Relaxed structures: Pb2HfTiO6

In Pb2HfTiO6, every Pb atom was replaced by Mg, Ge or Sn. Each began in the structure of Pb2HfTiO6, and the atoms and the lattice relaxed within its symmetry.

Pb2HfTiO6 (Fm-3m), unstable to distortion according to a learned potential, relaxed in PBEsol (GPAW):
{"group": "Fm-3m", "cell": {"a": 8.041}, "sites": [["Hf", "4b", 0, 0, 0.5], ["O", "24e", 0, 0, 0.243], ["Pb", "8c", 0.25, 0.25, 0.25], ["Ti", "4a", 0, 0, 0]]}

Mg2HfTiO6 (Fm-3m), unstable to distortion according to a learned potential, relaxed in PBEsol (GPAW):
{"group": "Fm-3m", "cell": {"a": 7.864}, "sites": [["Hf", "4b", 0, 0, 0.5], ["Mg", "8c", 0.25, 0.25, 0.25], ["O", "24e", 0, 0, 0.243], ["Ti", "4a", 0, 0, 0]]}

Sn2HfTiO6 (Fm-3m), unstable to distortion according to a learned potential, relaxed in PBEsol (GPAW):
{"group": "Fm-3m", "cell": {"a": 8.01}, "sites": [["Hf", "4b", 0, 0, 0.5], ["O", "24e", 0, 0, 0.2429], ["Sn", "8c", 0.25, 0.25, 0.25], ["Ti", "4a", 0, 0, 0]]}

Sn2HfTiO6 (Fm-3m), held on the lattice of Pb2HfTiO6, relaxed in PBEsol (GPAW):
{"group": "Fm-3m", "cell": {"a": 8.041}, "sites": [["Hf", "4b", 0, 0, 0.5], ["O", "24e", 0, 0, 0.243], ["Sn", "8c", 0.25, 0.25, 0.25], ["Ti", "4a", 0, 0, 0]]}
